Relaxed structures: MoSeTe

In MoSeTe, every Mo atom was replaced by Zr, Sn or W. Each began in the structure of MoSeTe, and the atoms and the lattice relaxed within its symmetry.

ZrSeTe (Pm), relaxed in PBE+D3(BJ) (VASP):
{"group": "Pm", "cell": {"a": 6.59, "b": 3.792, "c": 13.102, "beta": 97.39}, "sites": [["Se", "1a", 0.0727, 0, 0.378], ["Se", "1a", 0.5947, 0, 0.1157], ["Se", "1a", 0.8677, 0, 0.875], ["Se", "1b", 0.3625, 0.5, 0.8734], ["Te", "1a", 0.475, 0, 0.6413], ["Te", "1b", 0.0968, 0.5, 0.1394], ["Te", "1b", 0.5641, 0.5, 0.3541], ["Te", "1b", 0.9716, 0.5, 0.643], ["Zr", "1a", 0.2325, 0, 0.9934], ["Zr", "1a", 0.7732, 0, 0.4965], ["Zr", "1b", 0.2646, 0.5, 0.4965], ["Zr", "1b", 0.7245, 0.5, 0.9936]]}

SnSeTe (Pm), relaxed in PBE+D3(BJ) (VASP):
{"group": "Pm", "cell": {"a": 6.927, "b": 3.994, "c": 12.244, "beta": 100.39}, "sites": [["Se", "1a", 0.0408, 0, 0.367], ["Se", "1a", 0.6212, 0, 0.1232], ["Se", "1a", 0.8713, 0, 0.8637], ["Se", "1b", 0.3687, 0.5, 0.8642], ["Sn", "1a", 0.2489, 0, 0.9966], ["Sn", "1a", 0.7572, 0, 0.5014], ["Sn", "1b", 0.2495, 0.5, 0.4962], ["Sn", "1b", 0.7404, 0.5, 0.9928], ["Te", "1a", 0.4655, 0, 0.6505], ["Te", "1b", 0.1217, 0.5, 0.145], ["Te", "1b", 0.541, 0.5, 0.347], ["Te", "1b", 0.9736, 0.5, 0.6526]]}

WSeTe (Pm), relaxed in PBE+D3(BJ) (VASP):
{"group": "Pm", "cell": {"a": 6.035, "b": 3.38, "c": 13.167, "beta": 92.31}, "sites": [["Se", "1a", 0.0876, 0, 0.3995], ["Se", "1a", 0.5659, 0, 0.0976], ["Se", "1a", 0.8874, 0, 0.8567], ["Se", "1b", 0.3903, 0.5, 0.8946], ["Te", "1a", 0.4541, 0, 0.6565], ["Te", "1b", 0.0711, 0.5, 0.1583], ["Te", "1b", 0.5853, 0.5, 0.3343], ["Te", "1b", 0.9565, 0.5, 0.6157], ["W", "1a", 0.1719, 0, 0.0046], ["W", "1a", 0.7041, 0, 0.4884], ["W", "1b", 0.3354, 0.5, 0.5032], ["W", "1b", 0.7904, 0.5, 0.9907]]}

SnSeTe (Pm), held on the lattice of MoSeTe, relaxed in PBE+D3(BJ) (VASP):
{"group": "Pm", "cell": {"a": 6.089, "b": 3.363, "c": 12.848, "beta": 92.58}, "sites": [["Se", "1a", 0.1663, 0, 0.3617], ["Se", "1a", 0.4798, 0, 0.1375], ["Se", "1a", 0.8264, 0, 0.8531], ["Se", "1b", 0.3319, 0.5, 0.8532], ["Sn", "1a", 0.1637, 0, 0.9879], ["Sn", "1a", 0.8191, 0, 0.4863], ["Sn", "1b", 0.3542, 0.5, 0.5023], ["Sn", "1b", 0.6709, 0.5, 0.9971], ["Te", "1a", 0.5197, 0, 0.683], ["Te", "1b", 0.0149, 0.5, 0.1694], ["Te", "1b", 0.015, 0.5, 0.659], ["Te", "1b", 0.638, 0.5, 0.3095]]}
